Relaxed structures: SnGeS4

One point defect at a time was put into SnGeS4: Sn-on-Ge antisite; Sn vacancy; Ge interstitial. The perfect cell has 24 atoms. Its lattice was held, and the atoms relaxed.

A neutral Sn-on-Ge antisite in SnGeS4 (P3m1), 24-atom cell, relaxed in r2SCAN+D3(BJ) (VASP):
{"group": "P3m1", "cell": {"a": 7.069, "c": 11.819}, "sites": [["Ge", "3d", 0, 0.5, 0.8746], ["S", "1a", 0, 0, 0.2477], ["S", "1b", "1/3", "2/3", 0.7594], ["S", "1c", "2/3", "1/3", 0.5019], ["S", "1c", "2/3", "1/3", 0.9901], ["S", "3d", 0.0004, 0.5002, 0.2482], ["S", "3d", 0.1664, 0.3328, 0.5027], ["S", "3d", 0.1739, 0.3478, 0.9922], ["S", "3d", 0.3476, 0.1738, 0.7574], ["Sn", "1a", 0, 0, 0.8749], ["Sn", "1b", "1/3", "2/3", 0.3757], ["Sn", "3d", 0.3334, 0.1667, 0.3751]]}

A neutral Sn-on-Ge antisite in SnGeS4 (P3m1), 24-atom cell, relaxed in PBE+D3(BJ) (Quantum ESPRESSO):
{"group": "P3m1", "cell": {"a": 7.085, "c": 11.552}, "sites": [["Ge", "3d", 0, 0.5, 0.875], ["S", "1a", 0, 0, 0.2428], ["S", "1b", "1/3", "2/3", 0.7559], ["S", "1c", "2/3", "1/3", 0.5058], ["S", "1c", "2/3", "1/3", 0.9945], ["S", "3d", 0.0005, 0.5003, 0.2433], ["S", "3d", 0.1663, 0.3326, 0.5069], ["S", "3d", 0.174, 0.3481, 0.9967], ["S", "3d", 0.3478, 0.1739, 0.7537], ["Sn", "1a", 0, 0, 0.8752], ["Sn", "1b", "1/3", "2/3", 0.3755], ["Sn", "3d", 0.3334, 0.1667, 0.3746]]}

A neutral Sn vacancy in SnGeS4 (P3m1), 24-atom cell, relaxed in r2SCAN+D3(BJ) (VASP):
23
Lattice="3.5345 -6.122 0 -7.069 0 0 0 0 -11.8185" pbc="T T T"
S -1.826 -3.085 -11.681
S 1.659 -3.108 -11.666
S -3.583 -0.042 -11.668
S -0.031 -0.031 -11.662
Ge -1.822 -5.134 -10.32
Ge 1.702 -5.132 -10.322
Ge -3.594 -2.075 -10.344
Ge -0.057 -2.079 -10.311
S -3.599 -4.08 -8.994
S -0.092 -4.137 -8.96
S -5.343 -1.065 -8.971
S -1.793 -1.053 -8.986
S -2.735 -5.485 -6.084
S 1.612 -3.27 -5.947
S -3.145 -0.464 -5.837
S -1.721 -1.95 -5.509
Sn -5.401 -1.11 -4.583
Sn 0.243 -4.438 -4.211
Sn -3.527 -4.074 -4.2
S -0.68 -1.927 -3.704
S -1.674 -5.146 -2.857
S -3.978 -2.075 -2.859
S 1.928 -5.305 -2.803

A neutral Sn vacancy in SnGeS4 (P3m1), 24-atom cell, relaxed in PBE+D3(BJ) (Quantum ESPRESSO):
23
Lattice="3.5423 -6.1355 0 -7.0847 0 0 0 0 -11.5522" pbc="T T T"
S -1.824 -3.091 -11.469
S 1.65 -3.118 -11.455
S -3.587 -0.047 -11.453
S -0.028 -0.032 -11.446
Ge -1.824 -5.146 -10.092
Ge 1.706 -5.142 -10.09
Ge -3.6 -2.081 -10.117
Ge -0.054 -2.09 -10.074
S -0.097 -4.153 -8.709
S -3.602 -4.081 -8.748
S -5.351 -1.068 -8.726
S -1.79 -1.059 -8.742
S -2.639 -5.464 -5.986
S 1.629 -3.259 -5.849
S -3.213 -0.457 -5.74
S -1.691 -1.893 -5.456
Sn -5.433 -1.125 -4.412
Sn 0.192 -4.469 -4.159
Sn -3.544 -4.097 -4.104
S -0.734 -1.922 -3.596
S 1.909 -5.34 -2.729
S -1.698 -5.184 -2.706
S -3.917 -2.092 -2.732

A neutral Ge interstitial in SnGeS4 (P3m1), 24-atom cell, spin-polarized, relaxed in r2SCAN+D3(BJ) (VASP):
{"group": "P3m1", "cell": {"a": 7.069, "c": 11.819}, "sites": [["Ge", "1a", 0, 0, 0.0979], ["Ge", "1c", "2/3", "1/3", 0.8453], ["Ge", "3d", 0.1681, 0.3363, 0.8674], ["S", "1a", 0, 0, 0.7563], ["S", "1b", "1/3", "2/3", 0.5121], ["S", "1b", "1/3", "2/3", 0.9823], ["S", "1c", "2/3", "1/3", 0.2574], ["S", "3d", 0.0099, 0.505, 0.75], ["S", "3d", 0.168, 0.336, 0.2561], ["S", "3d", 0.3285, 0.1642, 0.9869], ["S", "3d", 0.3342, 0.1671, 0.513], ["Sn", "1a", 0, 0, 0.3886], ["Sn", "3d", 0.5008, 0.0016, 0.3861]]}

A neutral Ge interstitial in SnGeS4 (P3m1), 24-atom cell, spin-polarized, relaxed in PBE+D3(BJ) (Quantum ESPRESSO):
{"group": "P3m1", "cell": {"a": 7.085, "c": 11.552}, "sites": [["Ge", "1a", 0, 0, 0.1031], ["Ge", "1c", "2/3", "1/3", 0.8458], ["Ge", "3d", 0.1684, 0.3368, 0.8675], ["S", "1a", 0, 0, 0.7536], ["S", "1b", "1/3", "2/3", 0.5151], ["S", "1b", "1/3", "2/3", 0.9867], ["S", "1c", "2/3", "1/3", 0.2512], ["S", "3d", 0.0096, 0.5048, 0.746], ["S", "3d", 0.1673, 0.3345, 0.2502], ["S", "3d", 0.3336, 0.1668, 0.9895], ["S", "3d", 0.3366, 0.1683, 0.5184], ["Sn", "1a", 0, 0, 0.3927], ["Sn", "3d", 0.5015, 0.0031, 0.3851]]}
